Crystal record: PbMn5SeTe5 (P3m1)

PbMn5SeTe5 was built from PbCd5SeTe5 (P3m1; itself made from CdTe by substitution) by replacing Cd by Mg, then replacing Mg by Mn.

Method
We optimised the atoms and lattice with plane-wave PBE in VASP, keeping the symmetry. We then ran RPBE (GPAW) on the result. For comparison we relaxed it with the machine-learned potential MACE-MPA-0.

Computing times, on virtual CPUs of a shared server
Method | k-points | One run
PBE (VASP) | 8×8×2 | 8 min on 16 CPUs
MACE-MPA-0 | n/a | under 1 s on 1 CPU
One run is the wall time to compute the 12-atom cell from scratch, at fixed geometry with those k-points, plus any analysis of its bands, orbitals and charges, which differs between methods.

A machine-learned potential finds that this structure, once disturbed, distorts and gains at least 26 meV per atom. The density of states is a broadened average over interpolated bands, and can be 20% or more from the value at the Fermi level itself. The orbitals' densities at the program's own Fermi level add up to more than the PBE density of states. Two such values in three are over 10% too low, and some by half. The formation energy's elemental references include antiferromagnetic fcc Mn. The spins were started parallel, and another order may lie lower.

Structure
The crystal is trigonal, P3m1 (No. 156), with a = 4.466 Å, c = 23.007 Å. Its sites are Se 1b (1/3, 2/3, 0.1129); Mn 1b (1/3, 2/3, 0.0017), 1c (2/3, 1/3, 0.1353), 1c (2/3, 1/3, 0.5180), 1b (1/3, 2/3, 0.6789), 1c (2/3, 1/3, 0.8404); Te 1c (2/3, 1/3, 0.2564), 1b (1/3, 2/3, 0.4783), 1c (2/3, 1/3, 0.6386), 1b (1/3, 2/3, 0.7994), 1c (2/3, 1/3, 0.9608); Pb 1b (1/3, 2/3, 0.3291).

Stability
At 0 K, MACE-MPA-0 finds a vibration that is very soft or unstable.

Properties
Method | Formation energy (eV/atom) | Spin moment per atom (μB) | Volume per atom (Å³) | Density of states within 0.4 eV of E_F (states/eV per atom)
PBE | −0.128 | 2.06 | 33.12 | 0.33
MACE-MPA-0 | −0.191 | n/a | 33.74 | n/a
RPBE | n/a | 2.06 | n/a | 0.28

It has no band gap in PBE, and the states at the Fermi level are mainly Mn d and Te p.